Relaxed structures: Zn3Al4Ga

Shear strain was applied to Zn3Al4Ga between [1-100] and [11-20]. The strain is the decrease of the right angle between them, in hundredths of a radian. Indices refer to the conventional cell of the ordered crystal (R-3m). Only the atoms relaxed in the strained cells.

Zn3Al4Ga (R-3m), relaxed in PBEsol (GPAW):
{"group": "R-3m", "cell": {"a": 5.728, "c": 13.21}, "sites": [["Al", "3a", 0, 0, 0], ["Al", "9e", 0, 0.5, 0], ["Ga", "3b", 0, 0, 0.5], ["Zn", "9d", 0, 0.5, 0.5]]}

Zn3Al4Ga (R-3m), relaxed in optB88-vdW (VASP) (doubtful: it relaxed to a cell whose proportions differ from the given one's by over 8%):
{"group": "R-3m", "cell": {"a": 6.091, "c": 12.415}, "sites": [["Al", "3a", 0, 0, 0], ["Al", "9e", 0, 0.5, 0], ["Ga", "3b", 0, 0, 0.5], ["Zn", "9d", 0, 0.5, 0.5]]}

Zn3Al4Ga (R-3m), relaxed in r2SCAN+D3(BJ)+SOC (our DFT code):
{"group": "R-3m", "cell": {"a": 5.671, "c": 13.119}, "sites": [["Al", "3a", 0, 0, 0], ["Al", "9e", 0, 0.5, 0], ["Ga", "3b", 0, 0, 0.5], ["Zn", "9d", 0, 0.5, 0.5]]}

Zn3Al4Ga (R-3m), +1.2% shear strain between [1-100] and [11-20], relaxed in r2SCAN (our DFT code):
{"group": "P-1", "cell": {"a": 5.489, "b": 5.499, "c": 5.509, "alpha": 62.96, "beta": 62.66, "gamma": 62.37}, "sites": [["Al", "1a", 0, 0, 0], ["Al", "1e", 0.5, 0.5, 0], ["Al", "1f", 0.5, 0, 0.5], ["Al", "1g", 0, 0.5, 0.5], ["Ga", "1h", 0.5, 0.5, 0.5], ["Zn", "1b", 0, 0, 0.5], ["Zn", "1c", 0, 0.5, 0], ["Zn", "1d", 0.5, 0, 0]]}

Zn3Al4Ga (R-3m), +1.2% shear strain between [1-100] and [11-20], relaxed in PBEsol (GPAW):
{"group": "P-1", "cell": {"a": 5.494, "b": 5.504, "c": 5.514, "alpha": 62.98, "beta": 62.68, "gamma": 62.39}, "sites": [["Al", "1a", 0, 0, 0], ["Al", "1e", 0.5, 0.5, 0], ["Al", "1f", 0.5, 0, 0.5], ["Al", "1g", 0, 0.5, 0.5], ["Ga", "1h", 0.5, 0.5, 0.5], ["Zn", "1b", 0, 0, 0.5], ["Zn", "1c", 0, 0.5, 0], ["Zn", "1d", 0.5, 0, 0]]}

Zn3Al4Ga (R-3m), +1.2% shear strain between [1-100] and [11-20], relaxed in optB88-vdW (VASP):
{"group": "P-1", "cell": {"a": 5.418, "b": 5.43, "c": 5.442, "alpha": 68.55, "beta": 68.23, "gamma": 67.91}, "sites": [["Al", "1a", 0, 0, 0], ["Al", "1e", 0.5, 0.5, 0], ["Al", "1f", 0.5, 0, 0.5], ["Al", "1g", 0, 0.5, 0.5], ["Ga", "1h", 0.5, 0.5, 0.5], ["Zn", "1b", 0, 0, 0.5], ["Zn", "1c", 0, 0.5, 0], ["Zn", "1d", 0.5, 0, 0]]}

Zn3Al4Ga (R-3m), +1.2% shear strain between [1-100] and [11-20], relaxed in r2SCAN+D3(BJ)+SOC (our DFT code):
{"group": "P-1", "cell": {"a": 5.453, "b": 5.463, "c": 5.474, "alpha": 62.82, "beta": 62.53, "gamma": 62.23}, "sites": [["Al", "1a", 0, 0, 0], ["Al", "1e", 0.5, 0.5, 0], ["Al", "1f", 0.5, 0, 0.5], ["Al", "1g", 0, 0.5, 0.5], ["Ga", "1h", 0.5, 0.5, 0.5], ["Zn", "1b", 0, 0, 0.5], ["Zn", "1c", 0, 0.5, 0], ["Zn", "1d", 0.5, 0, 0]]}

Zn3Al4Ga (R-3m), +2.4% shear strain between [1-100] and [11-20], relaxed in r2SCAN (our DFT code):
{"group": "P-1", "cell": {"a": 5.479, "b": 5.499, "c": 5.52, "alpha": 63.26, "beta": 62.67, "gamma": 62.07}, "sites": [["Al", "1a", 0, 0, 0], ["Al", "1e", 0.5, 0.5, 0], ["Al", "1f", 0.5, 0, 0.5], ["Al", "1g", 0, 0.5, 0.5], ["Ga", "1h", 0.5, 0.5, 0.5], ["Zn", "1b", 0, 0, 0.5], ["Zn", "1c", 0, 0.5, 0], ["Zn", "1d", 0.5, 0, 0]]}

Zn3Al4Ga (R-3m), +2.4% shear strain between [1-100] and [11-20], relaxed in PBEsol (GPAW):
{"group": "P-1", "cell": {"a": 5.484, "b": 5.504, "c": 5.525, "alpha": 63.28, "beta": 62.69, "gamma": 62.09}, "sites": [["Al", "1a", 0, 0, 0], ["Al", "1e", 0.5, 0.5, 0], ["Al", "1f", 0.5, 0, 0.5], ["Al", "1g", 0, 0.5, 0.5], ["Ga", "1h", 0.5, 0.5, 0.5], ["Zn", "1b", 0, 0, 0.5], ["Zn", "1c", 0, 0.5, 0], ["Zn", "1d", 0.5, 0, 0]]}

Zn3Al4Ga (R-3m), +2.4% shear strain between [1-100] and [11-20], relaxed in optB88-vdW (VASP):
{"group": "P-1", "cell": {"a": 5.406, "b": 5.43, "c": 5.454, "alpha": 68.87, "beta": 68.23, "gamma": 67.59}, "sites": [["Al", "1a", 0, 0, 0], ["Al", "1e", 0.5, 0.5, 0], ["Al", "1f", 0.5, 0, 0.5], ["Al", "1g", 0, 0.5, 0.5], ["Ga", "1h", 0.5, 0.5, 0.5], ["Zn", "1b", 0, 0, 0.5], ["Zn", "1c", 0, 0.5, 0], ["Zn", "1d", 0.5, 0, 0]]}

Zn3Al4Ga (R-3m), +2.4% shear strain between [1-100] and [11-20], relaxed in r2SCAN+D3(BJ)+SOC (our DFT code):
{"group": "P-1", "cell": {"a": 5.443, "b": 5.463, "c": 5.484, "alpha": 63.12, "beta": 62.53, "gamma": 61.93}, "sites": [["Al", "1a", 0, 0, 0], ["Al", "1e", 0.5, 0.5, 0], ["Al", "1f", 0.5, 0, 0.5], ["Al", "1g", 0, 0.5, 0.5], ["Ga", "1h", 0.5, 0.5, 0.5], ["Zn", "1b", 0, 0, 0.5], ["Zn", "1c", 0, 0.5, 0], ["Zn", "1d", 0.5, 0, 0]]}

Zn3Al4Ga (R-3m), +3.6% shear strain between [1-100] and [11-20], relaxed in r2SCAN (our DFT code):
{"group": "P-1", "cell": {"a": 5.468, "b": 5.499, "c": 5.53, "alpha": 63.55, "beta": 62.67, "gamma": 61.77}, "sites": [["Al", "1a", 0, 0, 0], ["Al", "1e", 0.5, 0.5, 0], ["Al", "1f", 0.5, 0, 0.5], ["Al", "1g", 0, 0.5, 0.5], ["Ga", "1h", 0.5, 0.5, 0.5], ["Zn", "1b", 0, 0, 0.5], ["Zn", "1c", 0, 0.5, 0], ["Zn", "1d", 0.5, 0, 0]]}

Zn3Al4Ga (R-3m), +3.6% shear strain between [1-100] and [11-20], relaxed in PBEsol (GPAW):
{"group": "P-1", "cell": {"a": 5.473, "b": 5.504, "c": 5.535, "alpha": 63.57, "beta": 62.69, "gamma": 61.79}, "sites": [["Al", "1a", 0, 0, 0], ["Al", "1e", 0.5, 0.5, 0], ["Al", "1f", 0.5, 0, 0.5], ["Al", "1g", 0, 0.5, 0.5], ["Ga", "1h", 0.5, 0.5, 0.5], ["Zn", "1b", 0, 0, 0.5], ["Zn", "1c", 0, 0.5, 0], ["Zn", "1d", 0.5, 0, 0]]}

Zn3Al4Ga (R-3m), +3.6% shear strain between [1-100] and [11-20], relaxed in optB88-vdW (VASP):
{"group": "P-1", "cell": {"a": 5.395, "b": 5.43, "c": 5.466, "alpha": 69.19, "beta": 68.24, "gamma": 67.27}, "sites": [["Al", "1a", 0, 0, 0], ["Al", "1e", 0.5, 0.5, 0], ["Al", "1f", 0.5, 0, 0.5], ["Al", "1g", 0, 0.5, 0.5], ["Ga", "1h", 0.5, 0.5, 0.5], ["Zn", "1b", 0, 0, 0.5], ["Zn", "1c", 0, 0.5, 0], ["Zn", "1d", 0.5, 0, 0]]}

Zn3Al4Ga (R-3m), +3.6% shear strain between [1-100] and [11-20], relaxed in r2SCAN+D3(BJ)+SOC (our DFT code):
{"group": "P-1", "cell": {"a": 5.433, "b": 5.464, "c": 5.494, "alpha": 63.42, "beta": 62.53, "gamma": 61.64}, "sites": [["Al", "1a", 0, 0, 0], ["Al", "1e", 0.5, 0.5, 0], ["Al", "1f", 0.5, 0, 0.5], ["Al", "1g", 0, 0.5, 0.5], ["Ga", "1h", 0.5, 0.5, 0.5], ["Zn", "1b", 0, 0, 0.5], ["Zn", "1c", 0, 0.5, 0], ["Zn", "1d", 0.5, 0, 0]]}
